Relaxed structures: Ti2Cr

Biaxial strain was applied to Ti2Cr in the (001) plane. Positive strain is tensile. The atoms and the rest of the lattice relaxed, so that the only stress is the imposed one.

Ti2Cr (Cmcm), relaxed in PBEsol (our DFT code):
{"group": "Cmcm", "cell": {"a": 3.042, "b": 12.663, "c": 4.541}, "sites": [["Cr", "4c", 0, 0.4223, 0.75], ["Ti", "4c", 0, 0.0739, 0.75], ["Ti", "4c", 0, 0.2273, 0.25]]}

Ti2Cr (Cmcm), relaxed in SOGGA (VASP):
{"group": "Cmcm", "cell": {"a": 3.04, "b": 12.674, "c": 4.512}, "sites": [["Cr", "4c", 0, 0.4224, 0.75], ["Ti", "4c", 0, 0.0744, 0.75], ["Ti", "4c", 0, 0.2278, 0.25]]}

Ti2Cr (Cmcm), relaxed in HSE06 (our DFT code):
{"group": "Cmcm", "cell": {"a": 3.021, "b": 12.886, "c": 4.646}, "sites": [["Cr", "4c", 0, 0.4241, 0.75], ["Ti", "4c", 0, 0.072, 0.75], ["Ti", "4c", 0, 0.2228, 0.25]]}

Ti2Cr (Cmcm), -0.5% biaxial strain in the (001) plane, relaxed in r2SCAN (our DFT code):
{"group": "Cmcm", "cell": {"a": 3.053, "b": 12.76, "c": 4.616}, "sites": [["Cr", "4c", 0, 0.4227, 0.75], ["Ti", "4c", 0, 0.0733, 0.75], ["Ti", "4c", 0, 0.2262, 0.25]]}

Ti2Cr (Cmcm), -0.5% biaxial strain in the (001) plane, relaxed in PBEsol (our DFT code):
{"group": "Cmcm", "cell": {"a": 3.027, "b": 12.601, "c": 4.568}, "sites": [["Cr", "4c", 0, 0.4221, 0.75], ["Ti", "4c", 0, 0.0737, 0.75], ["Ti", "4c", 0, 0.2276, 0.25]]}

Ti2Cr (Cmcm), -0.5% biaxial strain in the (001) plane, relaxed in SOGGA (VASP):
{"group": "Cmcm", "cell": {"a": 3.024, "b": 12.611, "c": 4.539}, "sites": [["Cr", "4c", 0, 0.4221, 0.75], ["Ti", "4c", 0, 0.0742, 0.75], ["Ti", "4c", 0, 0.228, 0.25]]}

Ti2Cr (Cmcm), -0.5% biaxial strain in the (001) plane, relaxed in HSE06 (our DFT code):
{"group": "Cmcm", "cell": {"a": 3.007, "b": 12.821, "c": 4.663}, "sites": [["Cr", "4c", 0, 0.4241, 0.75], ["Ti", "4c", 0, 0.0721, 0.75], ["Ti", "4c", 0, 0.2231, 0.25]]}

Ti2Cr (Cmcm), -1% biaxial strain in the (001) plane, relaxed in r2SCAN (our DFT code):
{"group": "Cmcm", "cell": {"a": 3.037, "b": 12.696, "c": 4.638}, "sites": [["Cr", "4c", 0, 0.4225, 0.75], ["Ti", "4c", 0, 0.0733, 0.75], ["Ti", "4c", 0, 0.2265, 0.25]]}

Ti2Cr (Cmcm), -1% biaxial strain in the (001) plane, relaxed in PBEsol (our DFT code):
{"group": "Cmcm", "cell": {"a": 3.011, "b": 12.537, "c": 4.593}, "sites": [["Cr", "4c", 0, 0.4219, 0.75], ["Ti", "4c", 0, 0.0736, 0.75], ["Ti", "4c", 0, 0.228, 0.25]]}

Ti2Cr (Cmcm), -1% biaxial strain in the (001) plane, relaxed in SOGGA (VASP):
{"group": "Cmcm", "cell": {"a": 3.009, "b": 12.547, "c": 4.565}, "sites": [["Cr", "4c", 0, 0.4219, 0.75], ["Ti", "4c", 0, 0.0741, 0.75], ["Ti", "4c", 0, 0.2284, 0.25]]}

Ti2Cr (Cmcm), -1% biaxial strain in the (001) plane, relaxed in HSE06 (our DFT code):
{"group": "Cmcm", "cell": {"a": 2.991, "b": 12.757, "c": 4.679}, "sites": [["Cr", "4c", 0, 0.4241, 0.75], ["Ti", "4c", 0, 0.0722, 0.75], ["Ti", "4c", 0, 0.2234, 0.25]]}

Ti2Cr (Cmcm), -1.5% biaxial strain in the (001) plane, relaxed in r2SCAN (our DFT code):
{"group": "Cmcm", "cell": {"a": 3.022, "b": 12.632, "c": 4.661}, "sites": [["Cr", "4c", 0, 0.4222, 0.75], ["Ti", "4c", 0, 0.0732, 0.75], ["Ti", "4c", 0, 0.2268, 0.25]]}

Ti2Cr (Cmcm), -1.5% biaxial strain in the (001) plane, relaxed in PBEsol (our DFT code):
{"group": "Cmcm", "cell": {"a": 2.996, "b": 12.474, "c": 4.617}, "sites": [["Cr", "4c", 0, 0.4216, 0.75], ["Ti", "4c", 0, 0.0736, 0.75], ["Ti", "4c", 0, 0.2284, 0.25]]}

Ti2Cr (Cmcm), -1.5% biaxial strain in the (001) plane, relaxed in SOGGA (VASP):
{"group": "Cmcm", "cell": {"a": 2.994, "b": 12.484, "c": 4.588}, "sites": [["Cr", "4c", 0, 0.4216, 0.75], ["Ti", "4c", 0, 0.074, 0.75], ["Ti", "4c", 0, 0.2288, 0.25]]}

Ti2Cr (Cmcm), -1.5% biaxial strain in the (001) plane, relaxed in HSE06 (our DFT code):
{"group": "Cmcm", "cell": {"a": 2.976, "b": 12.692, "c": 4.692}, "sites": [["Cr", "4c", 0, 0.424, 0.75], ["Ti", "4c", 0, 0.0722, 0.75], ["Ti", "4c", 0, 0.2238, 0.25]]}

Ti2Cr (Cmcm), -1.5% biaxial strain in the (001) plane, other dimensions held, relaxed in r2SCAN (our DFT code):
{"group": "Cmcm", "cell": {"a": 3.022, "b": 12.632, "c": 4.593}, "sites": [["Cr", "4c", 0, 0.4222, 0.75], ["Ti", "4c", 0, 0.0736, 0.75], ["Ti", "4c", 0, 0.2271, 0.25]]}

Ti2Cr (Cmcm), -1.5% biaxial strain in the (001) plane, other dimensions held, relaxed in PBEsol (our DFT code):
{"group": "Cmcm", "cell": {"a": 2.996, "b": 12.474, "c": 4.541}, "sites": [["Cr", "4c", 0, 0.4213, 0.75], ["Ti", "4c", 0, 0.074, 0.75], ["Ti", "4c", 0, 0.2288, 0.25]]}

Ti2Cr (Cmcm), -1.5% biaxial strain in the (001) plane, other dimensions held, relaxed in SOGGA (VASP):
{"group": "Cmcm", "cell": {"a": 2.994, "b": 12.484, "c": 4.511}, "sites": [["Cr", "4c", 0, 0.4215, 0.75], ["Ti", "4c", 0, 0.0745, 0.75], ["Ti", "4c", 0, 0.2291, 0.25]]}

Ti2Cr (Cmcm), -1.5% biaxial strain in the (001) plane, other dimensions held, relaxed in HSE06 (our DFT code):
{"group": "Cmcm", "cell": {"a": 2.976, "b": 12.692, "c": 4.644}, "sites": [["Cr", "4c", 0, 0.4239, 0.75], ["Ti", "4c", 0, 0.0724, 0.75], ["Ti", "4c", 0, 0.2239, 0.25]]}
